Relaxed structures: CBiO3

In CBiO3, a fraction x of the Bi atoms was replaced by Sb. Every composition used one cell of 10 atoms with 2 of these sites, and the atoms and the lattice relaxed.

CBiO3 (R-3m), relaxed in optPBE-vdW (VASP):
{"group": "R-3m", "cell": {"a": 5.134, "c": 18.604}, "sites": [["Bi", "6c", 0, 0, 0.0844], ["C", "6c", 0, 0, 0.4154], ["O", "18h", 0.0411, 0.5206, 0.0824]]}

CBiO3 (R-3m), relaxed in r2SCAN+rVV10 (our DFT code):
{"group": "R-3m", "cell": {"a": 5.049, "c": 18.066}, "sites": [["Bi", "6c", 0, 0, 0.0857], ["C", "6c", 0, 0, 0.4153], ["O", "18h", 0.0399, 0.52, 0.0824]]}

CBiO3 (R-3m), relaxed in sX-LDA (VASP):
{"group": "R-3m", "cell": {"a": 4.978, "c": 18.041}, "sites": [["Bi", "6c", 0, 0, 0.0857], ["C", "6c", 0, 0, 0.4151], ["O", "18h", 0.0397, 0.5198, 0.0823]]}

C2BiSbO6 (R3m), unstable to distortion according to a learned potential, relaxed in rVV10 (our DFT code):
{"group": "R3m", "cell": {"a": 5.083, "c": 18.226}, "sites": [["Bi", "3a", 0, 0, 0.0856], ["C", "3a", 0, 0, 0.4142], ["C", "3a", 0, 0, 0.5852], ["O", "9b", 0.0389, 0.5195, 0.0814], ["O", "9b", 0.186, 0.3721, 0.2516], ["Sb", "3a", 0, 0, 0.9163]]}

C2BiSbO6 (R3m), unstable to distortion according to a learned potential, relaxed in r2SCAN+D3(BJ) (our DFT code):
{"group": "R3m", "cell": {"a": 5.004, "c": 18.162}, "sites": [["Bi", "3a", 0, 0, 0.9154], ["C", "3a", 0, 0, 0.4137], ["C", "3a", 0, 0, 0.5869], ["O", "9b", 0.0376, 0.5188, 0.0807], ["O", "9b", 0.1856, 0.3712, 0.2531], ["Sb", "3a", 0, 0, 0.0829]]}

C2BiSbO6 (R3m), unstable to distortion according to a learned potential, relaxed in optPBE-vdW (VASP):
{"group": "R3m", "cell": {"a": 5.083, "c": 18.494}, "sites": [["Bi", "3a", 0, 0, 0.9161], ["C", "3a", 0, 0, 0.4141], ["C", "3a", 0, 0, 0.5862], ["O", "9b", 0.0384, 0.5192, 0.0811], ["O", "9b", 0.186, 0.3719, 0.2525], ["Sb", "3a", 0, 0, 0.0828]]}

C2BiSbO6 (R3m), unstable to distortion according to a learned potential, relaxed in LDA (Quantum ESPRESSO):
{"group": "R3m", "cell": {"a": 4.95, "c": 17.54}, "sites": [["Bi", "3a", 0, 0, 0.0873], ["C", "3a", 0, 0, 0.4144], ["C", "3a", 0, 0, 0.5849], ["O", "9b", 0.0352, 0.5176, 0.0816], ["O", "9b", 0.1841, 0.3683, 0.2511], ["Sb", "3a", 0, 0, 0.9151]]}

C2BiSbO6 (R3m), unstable to distortion according to a learned potential, relaxed in r2SCAN+rVV10 (our DFT code):
{"group": "R3m", "cell": {"a": 4.999, "c": 17.985}, "sites": [["Bi", "3a", 0, 0, 0.9144], ["C", "3a", 0, 0, 0.414], ["C", "3a", 0, 0, 0.5867], ["O", "9b", 0.0372, 0.5186, 0.081], ["O", "9b", 0.1854, 0.3707, 0.2528], ["Sb", "3a", 0, 0, 0.0834]]}

C2BiSbO6 (R3m), unstable to distortion according to a learned potential, relaxed in sX-LDA (VASP):
{"group": "R3m", "cell": {"a": 4.911, "c": 17.879}, "sites": [["Bi", "3a", 0, 0, 0.9139], ["C", "3a", 0, 0, 0.4137], ["C", "3a", 0, 0, 0.5874], ["O", "9b", 0.0359, 0.5179, 0.0808], ["O", "9b", 0.1848, 0.3695, 0.2533], ["Sb", "3a", 0, 0, 0.0827]]}

CSbO3 (R-3m), unstable to distortion according to a learned potential, relaxed in optPBE-vdW (VASP):
{"group": "R-3m", "cell": {"a": 5.026, "c": 18.449}, "sites": [["C", "6c", 0, 0, 0.4125], ["O", "18h", 0.0355, 0.5177, 0.0795], ["Sb", "6c", 0, 0, 0.082]]}

CSbO3 (R-3m), unstable to distortion according to a learned potential, relaxed in r2SCAN+rVV10 (our DFT code):
{"group": "R-3m", "cell": {"a": 4.943, "c": 18.004}, "sites": [["C", "6c", 0, 0, 0.4118], ["O", "18h", 0.0343, 0.5172, 0.0789], ["Sb", "6c", 0, 0, 0.0827]]}
